Computed properties of Zr5Cu3 (P4/mmm)

The starting structure is a calculated one from the Alexandria database (agm003290692).

How was it computed?
We optimised the atoms and lattice with plane-wave r2SCAN in VASP, keeping the symmetry. For comparison we relaxed it with PBEsol (VASP) and the machine-learned potential MACE-MPA-0.

Computing times, on virtual CPUs of a shared Intel Xeon server
Method | k-points | One run
r2SCAN (VASP) | 13×13×3 | 4.7 min on 4 CPUs
PBEsol (VASP) | 13×13×3 | 4.8 min on 1 CPU
LAK (VASP) | 13×13×3 | 7.4 min on 6 CPUs
MS-PBEl (VASP) | 13×13×3 | 3.6 min on 12 CPUs
MACE-MPA-0 | n/a | under 1 s on 1 CPU
One run is the wall time to compute the 8-atom cell from scratch, at fixed geometry with those k-points, plus any analysis of its bands, orbitals and charges, which differs between methods.

Optical values are for the mean permittivity over polarisations, from direct transitions, broadened by 0.1 eV or more, and lack excitons, local fields and phonons. They have a k-mesh of their own (20×20×4), which can leave them a few per cent off. Free electrons have Gaussian fillings of 0.2 eV here, and an assumed damping of 0.1 eV. In tests on known metals, the reflectance of orange or red light was typically 5 points off, but up to 30 in coloured ones such as copper and gold. In tests on known crystals, the index and extinction at 193 nm were typically 0.1 off, and at times 0.6. The density of states is a broadened average over interpolated bands, and can be 20% or more from the value at the Fermi level itself.

Where are the atoms?
data_Zr5Cu3
_symmetry_space_group_name_H-M 'P4/mmm'
_symmetry_Int_Tables_number 123
_cell_length_a 3.21
_cell_length_b 3.21
_cell_length_c 14.592
_cell_angle_alpha 90
_cell_angle_beta 90
_cell_angle_gamma 90
loop_
_atom_site_label
_atom_site_fract_x
_atom_site_fract_y
_atom_site_fract_z
Cu1 0 0 0.5
Cu2 0.5 0.5 0.1144
Zr1 0 0 0
Zr2 0 0 0.2337
Zr3 0.5 0.5 0.3811

What is known of its stability?
At 0 K, PBEsol finds no imaginary vibration at the zone centre, though MACE-MPA-0 finds it unstable, with imaginary vibration in a supercell of 32 atoms (down to 45i cm⁻¹).

What does the calculation predict?
Formation energy (eV/atom): r2SCAN gives −0.121, PBEsol gives −0.126, MACE-MPA-0 gives −0.131
Volume per atom (Å³): r2SCAN gives 18.79, PBEsol gives 18.23, MACE-MPA-0 gives 19.05
Reflectance at 589 nm (%): r2SCAN gives 56.6, PBEsol gives 58.9
Refractive index at 589 nm: r2SCAN gives 3.15, PBEsol gives 3.04
Extinction coefficient at 193 nm: r2SCAN gives 2.02, PBEsol gives 2.02
Bulk modulus (GPa): PBEsol gives 120, MACE-MPA-0 gives 105
Density of states at E_F (states/eV per atom): r2SCAN gives 0.78, PBEsol gives 0.79
Shear modulus (GPa): PBEsol gives 44, MACE-MPA-0 gives 38

It has no band gap in r2SCAN, and the states at the Fermi level are mainly Zr d.